Relaxed structures: WAs2

The crystal structure of WAs2 was changed from C2/m to Cmc21 or pyrite. The composition was held, and the atoms and the lattice relaxed within each structure's symmetry.

WAs2 (C2/m), relaxed in r2SCAN (VASP):
{"group": "C2/m", "cell": {"a": 9.08, "b": 3.351, "c": 7.715, "beta": 119.43}, "sites": [["As", "4i", 0.0964, 0.5, 0.8928], ["As", "4i", 0.1452, 0, 0.5319], ["W", "4i", 0.1529, 0, 0.2016]]}

WAs2 (C2/m), relaxed in OFR2 (VASP):
{"group": "C2/m", "cell": {"a": 9.071, "b": 3.336, "c": 7.677, "beta": 119.32}, "sites": [["As", "4i", 0.0966, 0.5, 0.8918], ["As", "4i", 0.1455, 0, 0.5326], ["W", "4i", 0.1525, 0, 0.2008]]}

WAs2 (Cmc21), relaxed in r2SCAN (VASP):
{"group": "Cmc2_1", "cell": {"a": 3.301, "b": 11.733, "c": 5.307}, "sites": [["As", "4a", 0, 0.2961, 0.7106], ["As", "4a", 0, 0.4338, 0.376], ["W", "4a", 0, 0.0944, 0.5012]]}

WAs2 (Cmc21), relaxed in PBEsol (VASP):
{"group": "Cmc2_1", "cell": {"a": 3.265, "b": 11.708, "c": 5.28}, "sites": [["As", "4a", 0, 0.2935, 0.712], ["As", "4a", 0, 0.4331, 0.376], ["W", "4a", 0, 0.0942, 0.4998]]}

WAs2 (Cmc21), relaxed in OFR2 (VASP):
{"group": "Cmc2_1", "cell": {"a": 3.284, "b": 11.705, "c": 5.298}, "sites": [["As", "4a", 0, 0.2952, 0.7113], ["As", "4a", 0, 0.4337, 0.3756], ["W", "4a", 0, 0.0945, 0.5009]]}

WAs2 (Pa-3), unstable to distortion according to a learned potential, relaxed in PBEsol (VASP):
{"group": "Pa-3", "cell": {"a": 6.148}, "sites": [["As", "8c", 0.1252, 0.6252, 0.8748], ["W", "4a", 0, 0, 0]]}

WAs2 (Pa-3), unstable to distortion according to a learned potential, relaxed in OFR2 (VASP):
{"group": "Pa-3", "cell": {"a": 6.159}, "sites": [["As", "8c", 0.1242, 0.6242, 0.8758], ["W", "4a", 0, 0, 0]]}
